Relaxed structures: SrMgH4

Hydrostatic pressure was applied to SrMgH4. The atoms and the lattice relaxed at each pressure.

SrMgH4 (Cmc21), at 2 GPa, relaxed in PBE:
{"group": "Cmc2_1", "cell": {"a": 3.931, "b": 13.267, "c": 5.498}, "sites": [["H", "4a", 0, 0.0398, 0.9309], ["H", "4a", 0, 0.1684, 0.3099], ["H", "4a", 0, 0.2015, 0.7937], ["H", "4a", 0, 0.4263, 0.1167], ["Mg", "4a", 0, 0.0854, 0.5869], ["Sr", "4a", 0, 0.3498, 0.5449]]}

SrMgH4 (Cmc21), at 4 GPa, relaxed in PBE:
{"group": "Cmc2_1", "cell": {"a": 3.911, "b": 13.023, "c": 5.388}, "sites": [["H", "4a", 0, 0.0391, 0.929], ["H", "4a", 0, 0.1717, 0.3087], ["H", "4a", 0, 0.2026, 0.8002], ["H", "4a", 0, 0.4258, 0.1099], ["Mg", "4a", 0, 0.0871, 0.5861], ["Sr", "4a", 0, 0.3515, 0.5492]]}

SrMgH4 (Cmc21), at 6 GPa, relaxed in PBE:
{"group": "Cmc2_1", "cell": {"a": 3.892, "b": 12.813, "c": 5.291}, "sites": [["H", "4a", 0, 0.0382, 0.927], ["H", "4a", 0, 0.1748, 0.3074], ["H", "4a", 0, 0.2036, 0.8066], ["H", "4a", 0, 0.4248, 0.1033], ["Mg", "4a", 0, 0.089, 0.5854], ["Sr", "4a", 0, 0.3533, 0.5533]]}
